Relaxed structures: InGaS2

A uniaxial stress strained a sheet of InGaS2 in its plane, at right angles to a shortest lattice vector. Positive strain is tensile. The atoms and the rest of the lattice relaxed, so that the only stress is the imposed one.

A sheet of InGaS2, -1.5% uniaxial strain in its plane, at right angles to a shortest lattice vector, relaxed in PBEsol (VASP):
4
Lattice="0 3.7186 0 -3.1573 -1.8593 0 0 0 17.924" pbc="T T F"
S -1.024 1.859 6.499
In -3.146 1.859 7.78
Ga -0.015 0 10.389
S -2.129 0 11.43

A sheet of InGaS2, +1.5% uniaxial strain in its plane, at right angles to a shortest lattice vector, relaxed in PBEsol (VASP):
4
Lattice="0 3.6861 0 -3.2535 -1.843 0 0 0 17.924" pbc="T T F"
S -1.111 1.843 6.521
In -0.01 0 7.779
Ga -3.239 1.843 10.388
S -2.147 0 11.411

A sheet of InGaS2, +3% uniaxial strain in its plane, at right angles to a shortest lattice vector, relaxed in PBEsol (VASP):
4
Lattice="0 3.6728 0 -3.3016 -1.8364 0 0 0 17.924" pbc="T T F"
S -1.154 1.836 6.533
In -0.023 0 7.778
Ga -3.27 1.836 10.387
S -2.157 0 11.401

A sheet of InGaS2, +3% uniaxial strain in its plane, at right angles to a shortest lattice vector, other dimensions held, relaxed in PBEsol (VASP):
4
Lattice="0 3.7013 0 -3.3016 -1.8506 0 0 0 17.924" pbc="T T F"
S -1.144 1.851 6.54
In -0.019 0 7.777
Ga -3.275 1.851 10.387
S -2.165 0 11.394
